Relaxed structures: Cd2SSe

Shear strain was applied to Cd2SSe between [11-20] and [0001]. The strain is the decrease of the right angle between them, in hundredths of a radian. Indices refer to the conventional cell of the ordered crystal (R3m). On the cubic axes of the simpler crystal in which S and Se aren't told apart, [0001] is of the type <111> and [11-20] is of the type <110>. Only the atoms relaxed in the strained cells.

Cd2SSe (R3m), +1.8% shear strain between [11-20] and [0001], relaxed in PBE (VASP):
4
Lattice="-2.1435 -0.0193 3.7126 4.287 0.0386 0 0.0631 7.0133 -2.4751" pbc="T T T"
Cd 0.01 0.071 0.001
Se 2.173 4.42 1.237
S 0.006 0.863 2.476
Cd 0.034 3.431 2.474

Cd2SSe (R3m), +3.6% shear strain between [11-20] and [0001], relaxed in PBE (VASP):
4
Lattice="-2.1435 -0.0386 3.7126 4.287 0.0772 0 0.1262 7.0133 -2.4751" pbc="T T T"
Cd 0.021 0.071 0.001
Se 2.201 4.44 1.237
S 0.011 0.863 2.475
Cd 0.068 3.431 2.475

Cd2SSe (R3m), +5.4% shear strain between [11-20] and [0001], relaxed in PBE (VASP):
4
Lattice="-2.1435 -0.0579 3.7126 4.287 0.1158 0 0.1893 7.0133 -2.4751" pbc="T T T"
Cd 0.032 0.071 0
Se 2.23 4.459 1.237
S 0.017 0.863 2.475
Cd 0.101 3.431 2.475
